Tetragonal Pb2NiMoO6 from first principles

The starting structure is that of Sr2NiMoO6 (I4/m), with Sr replaced by Pb.

VASP relaxed the atoms and the lattice in PBE+U, with PBE PAW potentials (O, Ni_pv, Mo_pv, Pb_d), a 520 eV cutoff, Gaussian smearing of 0.05 eV, U = 6.2 eV on Ni d, U = 4.38 eV on Mo d and 5×5×5 k-points along the computed cell's own vectors. r2SCAN was run once at that geometry, with no U, from the same starting spins. The spins are collinear and spin–orbit coupling is left out, so no moment has an orbital part. An atom's moment is the part within a sphere round it, so the atoms' moments needn't add up to the cell's. In a test, such moments on V to Ni lay typically 0.2 to 0.4 μB from measured ordered moments. In a test, a search of spin orders like the one below ended with antiparallel spins for three in four known antiferromagnets, and with parallel ones for seven in eight ferromagnets.

Computing times, on virtual CPUs of a shared Intel Xeon server
Method | k-points | Work | Runs | Total CPU time
PBE+U (VASP) | 5×5×5 | 1 cell of 20 atoms, relaxed | 8 | 8.1 h
r2SCAN (VASP) | 5×5×5 | 1 cell of 20 atoms, fixed geometry | 1 | 3.4 h
A total includes any relaxation, mostly from another method's geometry, and further runs for band edges, spin states, other properties or references, whose cells and meshes can differ.

The PBE+U formation energy is against the pure elements, each relaxed by the same method but with no U on Ni or Mo. It includes the fitted corrections of Wang et al. (2021) that the Materials Project uses: −0.687 eV for each O, −2.541 eV for each Ni and −3.202 eV for each Mo. In a test on known compounds, such values lay typically 0.05 eV per atom from measured enthalpies, and over 0.18 in one case of ten. It doesn't show whether the crystal is stable against other compounds.

Net spin moment of the 20-atom cell: PBE+U gives 0.00 μB, r2SCAN gives 0.00 μB
Formation energy: PBE+U gives −1.670 eV/atom
Volume: PBE+U gives 12.84 Å³ per atom

In PBE+U the state given has antiparallel spins that cancel, and a gap at the computed k-points. Its spins started with sizes of 3 μB on Ni. The cell was doubled to hold this order. The crystal was first relaxed from a start with parallel spins, and two other patterns of signs were then tried at that geometry. The lower lay 9 meV per atom of Ni below the first state, so it was relaxed in its turn and is the one given. The first had parallel spins, with a net moment of 4.00 μB for this cell. So small a difference leaves the true order open. The relaxation kept the symmetry of the atoms and their starting spins. Any distortions of under 0.02 Å were then averaged out.

The crystal is tetragonal (I4/m). Its 20-atom cell in JSON:
{"lattice_angstrom": [[0.0, 5.6307, 0.0], [-2.8153, 2.8153, 4.0511], [8.446, -2.8153, 4.0511]], "species": ["O", "O", "O", "O", "O", "O", "O", "O", "O", "O", "O", "O", "Ni", "Ni", "Mo", "Mo", "Pb", "Pb", "Pb", "Pb"], "fractional": [[0.8698, 0.3905, 0.1302], [0.6302, 0.1095, 0.3698], [0.5704, 0.65, 0.35], [0.4101, 0.8898, 0.1102], [0.0899, 0.6102, 0.3898], [0.9296, 0.85, 0.15], [0.3698, 0.8905, 0.6302], [0.1302, 0.6095, 0.8698], [0.0704, 0.15, 0.85], [0.9101, 0.3898, 0.6102], [0.5899, 0.1102, 0.8898], [0.4296, 0.35, 0.65], [0.0, 0.0, 0.0], [0.5, 0.5, 0.5], [0.75, 0.75, 0.25], [0.25, 0.25, 0.75], [0.125, 0.125, 0.375], [0.375, 0.375, 0.125], [0.625, 0.625, 0.875], [0.875, 0.875, 0.625]]}

Spin moments in μB, in the same order of atoms:
PBE+U: 0.02 −0.02 −0.02 0.02 −0.02 0.02 −0.02 0.02 0.02 −0.02 0.02 −0.02 1.80 −1.80 0.00 0.00 0.00 0.00 0.00 0.00
r2SCAN: 0.04 −0.04 −0.04 0.03 −0.03 0.04 −0.04 0.04 0.04 −0.03 0.03 −0.04 1.68 −1.68 0.00 0.00 0.00 0.00 0.00 0.00